Relaxed structures: PbCd2S3

In PbCd2S3, every Cd atom was replaced by Mg, Zn or Hg. Each began in the structure of PbCd2S3, and the atoms and the lattice relaxed within its symmetry.

PbCd2S3 (P3m1), unstable to distortion according to a learned potential, relaxed in MS0 (VASP):
{"group": "P3m1", "cell": {"a": 4.212, "c": 11.154}, "sites": [["Cd", "1a", 0, 0, 0.9834], ["Cd", "1c", "2/3", "1/3", 0.6831], ["Pb", "1b", "1/3", "2/3", 0.3289], ["S", "1a", 0, 0, 0.7502], ["S", "1b", "1/3", "2/3", 0.0551], ["S", "1c", "2/3", "1/3", 0.4493]]}

PbMg2S3 (P3m1), unstable to distortion according to a learned potential, relaxed in PBEsol (VASP):
{"group": "P3m1", "cell": {"a": 4.06, "c": 10.885}, "sites": [["Mg", "1a", 0, 0, 0.9791], ["Mg", "1c", "2/3", "1/3", 0.6873], ["Pb", "1b", "1/3", "2/3", 0.3273], ["S", "1a", 0, 0, 0.7504], ["S", "1b", "1/3", "2/3", 0.0476], ["S", "1c", "2/3", "1/3", 0.4583]]}

PbMg2S3 (P3m1), unstable to distortion according to a learned potential, relaxed in r2SCAN (VASP):
{"group": "P3m1", "cell": {"a": 4.063, "c": 10.977}, "sites": [["Mg", "1a", 0, 0, 0.978], ["Mg", "1c", "2/3", "1/3", 0.688], ["Pb", "1b", "1/3", "2/3", 0.3284], ["S", "1a", 0, 0, 0.7503], ["S", "1b", "1/3", "2/3", 0.0452], ["S", "1c", "2/3", "1/3", 0.4601]]}

PbMg2S3 (P3m1), unstable to distortion according to a learned potential, relaxed in MS0 (VASP):
{"group": "P3m1", "cell": {"a": 4.07, "c": 10.958}, "sites": [["Mg", "1a", 0, 0, 0.9785], ["Mg", "1c", "2/3", "1/3", 0.688], ["Pb", "1b", "1/3", "2/3", 0.3282], ["S", "1a", 0, 0, 0.7505], ["S", "1b", "1/3", "2/3", 0.0452], ["S", "1c", "2/3", "1/3", 0.4595]]}

PbZn2S3 (P3m1), unstable to distortion according to a learned potential, relaxed in PBEsol (VASP):
{"group": "P3m1", "cell": {"a": 3.861, "c": 10.775}, "sites": [["Pb", "1b", "1/3", "2/3", 0.3273], ["S", "1a", 0, 0, 0.7509], ["S", "1b", "1/3", "2/3", 0.0365], ["S", "1c", "2/3", "1/3", 0.47], ["Zn", "1a", 0, 0, 0.9732], ["Zn", "1c", "2/3", "1/3", 0.6922]]}

PbZn2S3 (P3m1), unstable to distortion according to a learned potential, relaxed in r2SCAN (VASP):
{"group": "P3m1", "cell": {"a": 3.883, "c": 10.896}, "sites": [["Pb", "1b", "1/3", "2/3", 0.3293], ["S", "1a", 0, 0, 0.7501], ["S", "1b", "1/3", "2/3", 0.0346], ["S", "1c", "2/3", "1/3", 0.4702], ["Zn", "1a", 0, 0, 0.9726], ["Zn", "1c", "2/3", "1/3", 0.6931]]}

PbZn2S3 (P3m1), unstable to distortion according to a learned potential, relaxed in MS0 (VASP):
{"group": "P3m1", "cell": {"a": 3.899, "c": 10.885}, "sites": [["Pb", "1b", "1/3", "2/3", 0.3288], ["S", "1a", 0, 0, 0.7502], ["S", "1b", "1/3", "2/3", 0.035], ["S", "1c", "2/3", "1/3", 0.4691], ["Zn", "1a", 0, 0, 0.9731], ["Zn", "1c", "2/3", "1/3", 0.6938]]}

PbHg2S3 (P3m1), unstable to distortion according to a learned potential, relaxed in PBEsol (VASP) (doubtful: two programs disagree under PBEsol):
{"group": "P3m1", "cell": {"a": 4.202, "c": 11.075}, "sites": [["Hg", "1a", 0, 0, 0.9855], ["Hg", "1c", "2/3", "1/3", 0.6842], ["Pb", "1b", "1/3", "2/3", 0.3286], ["S", "1a", 0, 0, 0.7497], ["S", "1b", "1/3", "2/3", 0.0546], ["S", "1c", "2/3", "1/3", 0.4474]]}

PbHg2S3 (P3m1), unstable to distortion according to a learned potential, relaxed in r2SCAN (VASP) (doubtful: two programs disagree under PBEsol):
{"group": "P3m1", "cell": {"a": 4.231, "c": 11.23}, "sites": [["Hg", "1a", 0, 0, 0.9851], ["Hg", "1c", "2/3", "1/3", 0.6858], ["Pb", "1b", "1/3", "2/3", 0.3298], ["S", "1a", 0, 0, 0.7487], ["S", "1b", "1/3", "2/3", 0.0529], ["S", "1c", "2/3", "1/3", 0.4476]]}

PbHg2S3 (P3m1), unstable to distortion according to a learned potential, relaxed in MS0 (VASP):
{"group": "P3m1", "cell": {"a": 4.23, "c": 11.208}, "sites": [["Hg", "1a", 0, 0, 0.9865], ["Hg", "1c", "2/3", "1/3", 0.6866], ["Pb", "1b", "1/3", "2/3", 0.3297], ["S", "1a", 0, 0, 0.7484], ["S", "1b", "1/3", "2/3", 0.0515], ["S", "1c", "2/3", "1/3", 0.4473]]}

PbHg2S3 (P3m1), held on the lattice of PbCd2S3, relaxed in HSE06 (VASP):
{"group": "P3m1", "cell": {"a": 4.209, "c": 11.161}, "sites": [["Hg", "1a", 0, 0, 0.9853], ["Hg", "1c", "2/3", "1/3", 0.6852], ["Pb", "1b", "1/3", "2/3", 0.3299], ["S", "1a", 0, 0, 0.7489], ["S", "1b", "1/3", "2/3", 0.0533], ["S", "1c", "2/3", "1/3", 0.4474]]}

PbHg2S3 (P3m1), held on the lattice of PbCd2S3, relaxed in PBEsol (VASP):
{"group": "P3m1", "cell": {"a": 4.166, "c": 11.041}, "sites": [["Hg", "1a", 0, 0, 0.9851], ["Hg", "1c", "2/3", "1/3", 0.6835], ["Pb", "1b", "1/3", "2/3", 0.3275], ["S", "1a", 0, 0, 0.7504], ["S", "1b", "1/3", "2/3", 0.0556], ["S", "1c", "2/3", "1/3", 0.448]]}

PbHg2S3 (P3m1), held on the lattice of PbCd2S3, relaxed in r2SCAN (VASP):
{"group": "P3m1", "cell": {"a": 4.198, "c": 11.165}, "sites": [["Hg", "1a", 0, 0, 0.9849], ["Hg", "1c", "2/3", "1/3", 0.6849], ["Pb", "1b", "1/3", "2/3", 0.3286], ["S", "1a", 0, 0, 0.7495], ["S", "1b", "1/3", "2/3", 0.0541], ["S", "1c", "2/3", "1/3", 0.448]]}

PbHg2S3 (P3m1), held on the lattice of PbCd2S3, relaxed in MS0 (VASP):
{"group": "P3m1", "cell": {"a": 4.212, "c": 11.155}, "sites": [["Hg", "1a", 0, 0, 0.9863], ["Hg", "1c", "2/3", "1/3", 0.6861], ["Pb", "1b", "1/3", "2/3", 0.329], ["S", "1a", 0, 0, 0.7488], ["S", "1b", "1/3", "2/3", 0.0522], ["S", "1c", "2/3", "1/3", 0.4476]]}
